Relaxed structures: FeNbO4

Biaxial strain was applied to FeNbO4 in the (001) plane. Positive strain is tensile. Indices refer to the conventional cell of the ordered crystal (Cmmm). On the tetragonal axes of the simpler crystal in which Fe and Nb aren't told apart, (001) is of the type {001}. The atoms and the rest of the lattice relaxed, so that the only stress is the imposed one.

FeNbO4 (Cmmm), -2% biaxial strain in the (001) plane, spin-polarized, not the ground state, relaxed in PBEsol (Quantum ESPRESSO):
{"group": "Cmmm", "cell": {"a": 6.398, "b": 6.565, "c": 3.069}, "sites": [["Fe", "2c", 0, 0.5, 0.5], ["Nb", "2a", 0, 0, 0], ["O", "4g", 0.1967, 0.5, 0], ["O", "4j", 0, 0.195, 0.5]]}

FeNbO4 (Cmmm), -1% biaxial strain in the (001) plane, spin-polarized, not the ground state, relaxed in PBEsol (Quantum ESPRESSO):
{"group": "Cmmm", "cell": {"a": 6.463, "b": 6.632, "c": 3.048}, "sites": [["Fe", "2c", 0, 0.5, 0.5], ["Nb", "2a", 0, 0, 0], ["O", "4g", 0.1975, 0.5, 0], ["O", "4j", 0, 0.1944, 0.5]]}

FeNbO4 (Cmmm), +1% biaxial strain in the (001) plane, spin-polarized, not the ground state, relaxed in PBEsol (Quantum ESPRESSO):
{"group": "Cmmm", "cell": {"a": 6.594, "b": 6.766, "c": 3.011}, "sites": [["Fe", "2c", 0, 0.5, 0.5], ["Nb", "2a", 0, 0, 0], ["O", "4g", 0.1989, 0.5, 0], ["O", "4j", 0, 0.1928, 0.5]]}

FeNbO4 (Cmmm), +2% biaxial strain in the (001) plane, spin-polarized, not the ground state, relaxed in PBEsol (Quantum ESPRESSO):
{"group": "Cmmm", "cell": {"a": 6.659, "b": 6.833, "c": 2.995}, "sites": [["Fe", "2c", 0, 0.5, 0.5], ["Nb", "2a", 0, 0, 0], ["O", "4g", 0.1994, 0.5, 0], ["O", "4j", 0, 0.1917, 0.5]]}

FeNbO4 (Cmmm), +2% biaxial strain in the (001) plane, other dimensions held, spin-polarized, not the ground state, relaxed in PBEsol (Quantum ESPRESSO):
{"group": "Cmmm", "cell": {"a": 6.659, "b": 6.833, "c": 3.029}, "sites": [["Fe", "2c", 0, 0.5, 0.5], ["Nb", "2a", 0, 0, 0], ["O", "4g", 0.1993, 0.5, 0], ["O", "4j", 0, 0.1907, 0.5]]}
